Relaxed structures: C16H10ZnN4S4

Biaxial strain was applied to C16H10ZnN4S4 in the (010) plane. Positive strain is tensile. The atoms and the rest of the lattice relaxed, so that the only stress is the imposed one.

C16H10ZnN4S4 (C2), relaxed in r2SCAN+D3(BJ):
{"group": "C2", "cell": {"a": 22.608, "b": 4.948, "c": 7.933, "beta": 109.39}, "sites": [["C", "4c", 0.054, 0.749, 0.769], ["C", "4c", 0.1186, 0.4426, 0.9424], ["C", "4c", 0.128, 0.3134, 0.2532], ["C", "4c", 0.1451, 0.2744, 0.1011], ["C", "4c", 0.1532, 0.1498, 0.4018], ["C", "4c", 0.1886, 0.0727, 0.1016], ["C", "4c", 0.1955, 0.9471, 0.4005], ["C", "4c", 0.2136, 0.9104, 0.2506], ["H", "4c", 0.0954, 0.4727, 0.2558], ["H", "4c", 0.1399, 0.1793, 0.5195], ["H", "4c", 0.2021, 0.0443, 0.9841], ["H", "4c", 0.215, 0.8195, 0.5166], ["H", "4c", 0.2474, 0.756, 0.2498], ["N", "4c", 0.0698, 0.6166, 0.925], ["N", "4c", 0.1411, 0.4334, 0.8092], ["S", "4c", 0.0063, 0.9769, 0.2788], ["S", "4c", 0.1013, 0.6459, 0.6511], ["Zn", "2a", 0, 0.8113, 0]]}

C16H10ZnN4S4 (C2), relaxed in r2SCAN+D3(BJ)-ATM:
{"group": "C2", "cell": {"a": 22.687, "b": 4.979, "c": 7.961, "beta": 109.55}, "sites": [["C", "4c", 0.054, 0.7469, 0.77], ["C", "4c", 0.1184, 0.4421, 0.9433], ["C", "4c", 0.1278, 0.3133, 0.2533], ["C", "4c", 0.1447, 0.2742, 0.1016], ["C", "4c", 0.1531, 0.1504, 0.4016], ["C", "4c", 0.1881, 0.0739, 0.1021], ["C", "4c", 0.1953, 0.949, 0.4003], ["C", "4c", 0.2131, 0.9123, 0.2507], ["H", "4c", 0.0954, 0.4717, 0.256], ["H", "4c", 0.1398, 0.1796, 0.5188], ["H", "4c", 0.2015, 0.0457, 0.985], ["H", "4c", 0.2148, 0.8219, 0.5161], ["H", "4c", 0.2467, 0.7586, 0.2498], ["N", "4c", 0.0696, 0.6148, 0.9255], ["N", "4c", 0.1409, 0.4332, 0.8109], ["S", "4c", 0.0063, 0.9732, 0.2781], ["S", "4c", 0.1013, 0.6448, 0.6531], ["Zn", "2a", 0, 0.8084, 0]]}

C16H10ZnN4S4 (C2), -1% biaxial strain in the (010) plane, relaxed in r2SCAN+D3(BJ):
{"group": "C2", "cell": {"a": 22.322, "b": 5.038, "c": 7.851, "beta": 109.65}, "sites": [["C", "4c", 0.0545, 0.7493, 0.767], ["C", "4c", 0.1189, 0.4431, 0.941], ["C", "4c", 0.1286, 0.3142, 0.255], ["C", "4c", 0.145, 0.2743, 0.1002], ["C", "4c", 0.1537, 0.1505, 0.4042], ["C", "4c", 0.1877, 0.0717, 0.0985], ["C", "4c", 0.1952, 0.9471, 0.4008], ["C", "4c", 0.2125, 0.9091, 0.248], ["H", "4c", 0.0966, 0.4741, 0.2591], ["H", "4c", 0.1409, 0.1807, 0.524], ["H", "4c", 0.2007, 0.0424, 0.9789], ["H", "4c", 0.2146, 0.8195, 0.5173], ["H", "4c", 0.2455, 0.7534, 0.2454], ["N", "4c", 0.0699, 0.6165, 0.9237], ["N", "4c", 0.1418, 0.4347, 0.8071], ["S", "4c", 0.0059, 0.9769, 0.2802], ["S", "4c", 0.1022, 0.6472, 0.6482], ["Zn", "2a", 0, 0.8105, 0]]}

C16H10ZnN4S4 (C2), -1% biaxial strain in the (010) plane, relaxed in rVV10:
{"group": "C2", "cell": {"a": 22.603, "b": 4.936, "c": 7.87, "beta": 108.72}, "sites": [["C", "4c", 0.0538, 0.7541, 0.7595], ["C", "4c", 0.1184, 0.4425, 0.9315], ["C", "4c", 0.1283, 0.3122, 0.2466], ["C", "4c", 0.1452, 0.2731, 0.0914], ["C", "4c", 0.1538, 0.1475, 0.3965], ["C", "4c", 0.1891, 0.0705, 0.0905], ["C", "4c", 0.1964, 0.9439, 0.3937], ["C", "4c", 0.2144, 0.9073, 0.2409], ["H", "4c", 0.0956, 0.4727, 0.2505], ["H", "4c", 0.1408, 0.1774, 0.5169], ["H", "4c", 0.2026, 0.0415, 0.9707], ["H", "4c", 0.2161, 0.8153, 0.5108], ["H", "4c", 0.2487, 0.7529, 0.2391], ["N", "4c", 0.07, 0.6211, 0.9172], ["N", "4c", 0.1402, 0.43, 0.7939], ["S", "4c", 0.0063, 0.9879, 0.285], ["S", "4c", 0.0999, 0.6467, 0.6342], ["Zn", "2a", 0, 0.8262, 0]]}

C16H10ZnN4S4 (C2), -1% biaxial strain in the (010) plane, relaxed in r2SCAN+D3(BJ)-ATM:
{"group": "C2", "cell": {"a": 22.404, "b": 5.065, "c": 7.876, "beta": 109.74}, "sites": [["C", "4c", 0.0545, 0.7466, 0.7685], ["C", "4c", 0.1188, 0.4424, 0.9424], ["C", "4c", 0.1283, 0.3134, 0.2553], ["C", "4c", 0.1448, 0.2745, 0.1013], ["C", "4c", 0.1534, 0.1506, 0.4042], ["C", "4c", 0.1876, 0.0736, 0.1001], ["C", "4c", 0.195, 0.9491, 0.4012], ["C", "4c", 0.2124, 0.912, 0.2492], ["H", "4c", 0.0962, 0.4717, 0.2591], ["H", "4c", 0.1404, 0.1802, 0.5233], ["H", "4c", 0.2008, 0.0451, 0.9811], ["H", "4c", 0.2144, 0.8221, 0.5175], ["H", "4c", 0.2456, 0.7579, 0.247], ["N", "4c", 0.0699, 0.6144, 0.9248], ["N", "4c", 0.1417, 0.4343, 0.8091], ["S", "4c", 0.0057, 0.9726, 0.2793], ["S", "4c", 0.1023, 0.6456, 0.6505], ["Zn", "2a", 0, 0.8074, 0]]}

C16H10ZnN4S4 (C2), +1% biaxial strain in the (010) plane, relaxed in r2SCAN+D3(BJ):
{"group": "C2", "cell": {"a": 22.773, "b": 4.913, "c": 8.01, "beta": 109.65}, "sites": [["C", "4c", 0.054, 0.7489, 0.7718], ["C", "4c", 0.1188, 0.443, 0.9456], ["C", "4c", 0.1279, 0.3138, 0.2535], ["C", "4c", 0.1451, 0.2745, 0.1036], ["C", "4c", 0.153, 0.1499, 0.4015], ["C", "4c", 0.1888, 0.0728, 0.1055], ["C", "4c", 0.1954, 0.9468, 0.4016], ["C", "4c", 0.2137, 0.91, 0.2538], ["H", "4c", 0.0953, 0.4737, 0.2552], ["H", "4c", 0.1395, 0.1797, 0.5174], ["H", "4c", 0.2025, 0.0443, 0.9898], ["H", "4c", 0.2148, 0.8187, 0.5171], ["H", "4c", 0.2474, 0.755, 0.254], ["N", "4c", 0.0698, 0.6161, 0.9267], ["N", "4c", 0.1414, 0.4347, 0.8144], ["S", "4c", 0.0065, 0.9754, 0.2774], ["S", "4c", 0.1015, 0.6473, 0.6567], ["Zn", "2a", 0, 0.81, 0]]}

C16H10ZnN4S4 (C2), +1% biaxial strain in the (010) plane, relaxed in rVV10:
{"group": "C2", "cell": {"a": 23.06, "b": 4.802, "c": 8.029, "beta": 108.72}, "sites": [["C", "4c", 0.053, 0.752, 0.7635], ["C", "4c", 0.1183, 0.442, 0.9359], ["C", "4c", 0.1277, 0.3126, 0.2453], ["C", "4c", 0.1454, 0.2735, 0.0949], ["C", "4c", 0.1533, 0.148, 0.3942], ["C", "4c", 0.1901, 0.0718, 0.0977], ["C", "4c", 0.1968, 0.9449, 0.3951], ["C", "4c", 0.2156, 0.909, 0.2471], ["H", "4c", 0.0945, 0.4732, 0.2467], ["H", "4c", 0.1395, 0.1775, 0.5107], ["H", "4c", 0.2042, 0.0433, 0.9816], ["H", "4c", 0.2165, 0.8164, 0.5114], ["H", "4c", 0.2495, 0.2553, 0.7519], ["N", "4c", 0.0698, 0.62, 0.9197], ["N", "4c", 0.1398, 0.4291, 0.8012], ["S", "4c", 0.0075, 0.9842, 0.283], ["S", "4c", 0.0989, 0.6448, 0.6421], ["Zn", "2a", 0, 0.8247, 0]]}

C16H10ZnN4S4 (C2), +1% biaxial strain in the (010) plane, relaxed in r2SCAN+D3(BJ)-ATM:
{"group": "C2", "cell": {"a": 22.857, "b": 4.94, "c": 8.035, "beta": 109.74}, "sites": [["C", "4c", 0.054, 0.7464, 0.7733], ["C", "4c", 0.1186, 0.4423, 0.9468], ["C", "4c", 0.1277, 0.3134, 0.2539], ["C", "4c", 0.1449, 0.2745, 0.1044], ["C", "4c", 0.1528, 0.1505, 0.4016], ["C", "4c", 0.1884, 0.074, 0.1065], ["C", "4c", 0.1952, 0.9488, 0.4019], ["C", "4c", 0.2133, 0.9124, 0.2545], ["H", "4c", 0.0952, 0.4721, 0.2554], ["H", "4c", 0.1393, 0.18, 0.5171], ["H", "4c", 0.2021, 0.0459, 0.9912], ["H", "4c", 0.2147, 0.8216, 0.5171], ["H", "4c", 0.247, 0.7583, 0.2548], ["N", "4c", 0.0697, 0.6141, 0.9277], ["N", "4c", 0.1412, 0.4345, 0.8163], ["S", "4c", 0.0064, 0.9715, 0.2763], ["S", "4c", 0.1015, 0.646, 0.659], ["Zn", "2a", 0, 0.8071, 0]]}

C16H10ZnN4S4 (C2), +2% biaxial strain in the (010) plane, relaxed in r2SCAN+D3(BJ):
{"group": "C2", "cell": {"a": 22.999, "b": 4.855, "c": 8.089, "beta": 109.65}, "sites": [["C", "4c", 0.0536, 0.7486, 0.7739], ["C", "4c", 0.1186, 0.4429, 0.9473], ["C", "4c", 0.1276, 0.3137, 0.2524], ["C", "4c", 0.145, 0.2744, 0.1045], ["C", "4c", 0.1528, 0.1499, 0.3998], ["C", "4c", 0.189, 0.0731, 0.108], ["C", "4c", 0.1956, 0.947, 0.4014], ["C", "4c", 0.214, 0.9106, 0.2556], ["H", "4c", 0.0948, 0.4736, 0.2531], ["H", "4c", 0.1391, 0.1797, 0.5141], ["H", "4c", 0.2029, 0.0449, 0.9938], ["H", "4c", 0.215, 0.8189, 0.5163], ["H", "4c", 0.248, 0.7557, 0.2569], ["N", "4c", 0.0696, 0.6158, 0.9279], ["N", "4c", 0.141, 0.4346, 0.8174], ["S", "4c", 0.007, 0.9745, 0.2759], ["S", "4c", 0.1009, 0.6473, 0.6604], ["Zn", "2a", 0, 0.8094, 0]]}

C16H10ZnN4S4 (C2), +2% biaxial strain in the (010) plane, relaxed in rVV10:
{"group": "C2", "cell": {"a": 23.288, "b": 4.738, "c": 8.109, "beta": 108.72}, "sites": [["C", "4c", 0.0525, 0.7505, 0.7654], ["C", "4c", 0.1183, 0.4415, 0.9378], ["C", "4c", 0.1273, 0.312, 0.2442], ["C", "4c", 0.1455, 0.2736, 0.0962], ["C", "4c", 0.153, 0.1478, 0.3926], ["C", "4c", 0.1907, 0.0733, 0.101], ["C", "4c", 0.197, 0.9458, 0.3954], ["C", "4c", 0.2163, 0.911, 0.2499], ["H", "4c", 0.0937, 0.4721, 0.2442], ["H", "4c", 0.1388, 0.1767, 0.5071], ["H", "4c", 0.2052, 0.0455, 0.9868], ["H", "4c", 0.2168, 0.8175, 0.5113], ["H", "4c", 0.2484, 0.2583, 0.7476], ["N", "4c", 0.0696, 0.619, 0.9208], ["N", "4c", 0.1395, 0.4285, 0.8044], ["S", "4c", 0.008, 0.9816, 0.2818], ["S", "4c", 0.0983, 0.6434, 0.6457], ["Zn", "2a", 0, 0.8235, 0]]}

C16H10ZnN4S4 (C2), +2% biaxial strain in the (010) plane, relaxed in r2SCAN+D3(BJ)-ATM:
{"group": "C2", "cell": {"a": 23.083, "b": 4.883, "c": 8.115, "beta": 109.74}, "sites": [["C", "4c", 0.0535, 0.7459, 0.7753], ["C", "4c", 0.1183, 0.442, 0.9483], ["C", "4c", 0.1274, 0.3133, 0.2527], ["C", "4c", 0.1447, 0.2744, 0.1053], ["C", "4c", 0.1527, 0.1506, 0.3998], ["C", "4c", 0.1886, 0.0744, 0.1088], ["C", "4c", 0.1953, 0.9492, 0.4015], ["C", "4c", 0.2136, 0.913, 0.2561], ["H", "4c", 0.0947, 0.4721, 0.2533], ["H", "4c", 0.139, 0.1801, 0.5137], ["H", "4c", 0.2024, 0.0464, 0.995], ["H", "4c", 0.2148, 0.822, 0.5163], ["H", "4c", 0.2475, 0.759, 0.2575], ["N", "4c", 0.0695, 0.6136, 0.9287], ["N", "4c", 0.1407, 0.4343, 0.8191], ["S", "4c", 0.0069, 0.9706, 0.2748], ["S", "4c", 0.1008, 0.6458, 0.6624], ["Zn", "2a", 0, 0.8064, 0]]}

C16H10ZnN4S4 (C2), +2% biaxial strain in the (010) plane, other dimensions held, relaxed in r2SCAN+D3(BJ):
{"group": "C2", "cell": {"a": 22.999, "b": 4.972, "c": 8.089, "beta": 109.65}, "sites": [["C", "4c", 0.054, 0.7428, 0.7752], ["C", "4c", 0.1182, 0.441, 0.9478], ["C", "4c", 0.1272, 0.3125, 0.2529], ["C", "4c", 0.1443, 0.2744, 0.1044], ["C", "4c", 0.1523, 0.1513, 0.3998], ["C", "4c", 0.1878, 0.0759, 0.1067], ["C", "4c", 0.1947, 0.952, 0.4004], ["C", "4c", 0.2128, 0.916, 0.2539], ["H", "4c", 0.0947, 0.4695, 0.2543], ["H", "4c", 0.1388, 0.1804, 0.5144], ["H", "4c", 0.2015, 0.0483, 0.9922], ["H", "4c", 0.2142, 0.826, 0.515], ["H", "4c", 0.2464, 0.7636, 0.2543], ["N", "4c", 0.0695, 0.611, 0.9285], ["N", "4c", 0.141, 0.4341, 0.8185], ["S", "4c", 0.0062, 0.9656, 0.2746], ["S", "4c", 0.1015, 0.6443, 0.6623], ["Zn", "2a", 0, 0.8022, 0]]}

C16H10ZnN4S4 (C2), +2% biaxial strain in the (010) plane, other dimensions held, relaxed in rVV10:
{"group": "C2", "cell": {"a": 23.288, "b": 4.867, "c": 8.109, "beta": 108.72}, "sites": [["C", "4c", 0.0528, 0.7445, 0.7667], ["C", "4c", 0.1178, 0.4396, 0.9381], ["C", "4c", 0.127, 0.3112, 0.2447], ["C", "4c", 0.1446, 0.2734, 0.0957], ["C", "4c", 0.1527, 0.1499, 0.3926], ["C", "4c", 0.1891, 0.0753, 0.0988], ["C", "4c", 0.1961, 0.9512, 0.3939], ["C", "4c", 0.2147, 0.9159, 0.2472], ["H", "4c", 0.0938, 0.4685, 0.2459], ["H", "4c", 0.1389, 0.1787, 0.5078], ["H", "4c", 0.203, 0.0474, 0.9839], ["H", "4c", 0.216, 0.8253, 0.5094], ["H", "4c", 0.2494, 0.7652, 0.2483], ["N", "4c", 0.0693, 0.6138, 0.9212], ["N", "4c", 0.1394, 0.4285, 0.8053], ["S", "4c", 0.0073, 0.9724, 0.2804], ["S", "4c", 0.0989, 0.6411, 0.6476], ["Zn", "2a", 0, 0.8156, 0]]}

C16H10ZnN4S4 (C2), +2% biaxial strain in the (010) plane, other dimensions held, relaxed in r2SCAN+D3(BJ)-ATM:
{"group": "C2", "cell": {"a": 23.083, "b": 4.999, "c": 8.115, "beta": 109.74}, "sites": [["C", "4c", 0.054, 0.7402, 0.7767], ["C", "4c", 0.118, 0.4402, 0.949], ["C", "4c", 0.1269, 0.3117, 0.2531], ["C", "4c", 0.1441, 0.2744, 0.1053], ["C", "4c", 0.1521, 0.1515, 0.3997], ["C", "4c", 0.1876, 0.0776, 0.1078], ["C", "4c", 0.1945, 0.954, 0.4006], ["C", "4c", 0.2125, 0.9187, 0.2547], ["H", "4c", 0.0943, 0.4672, 0.2543], ["H", "4c", 0.1385, 0.18, 0.5138], ["H", "4c", 0.2012, 0.0506, 0.9938], ["H", "4c", 0.214, 0.8289, 0.515], ["H", "4c", 0.2462, 0.7677, 0.2553], ["N", "4c", 0.0694, 0.6089, 0.9294], ["N", "4c", 0.1408, 0.4339, 0.8204], ["S", "4c", 0.0061, 0.9617, 0.2735], ["S", "4c", 0.1015, 0.643, 0.6646], ["Zn", "2a", 0, 0.7993, 0]]}
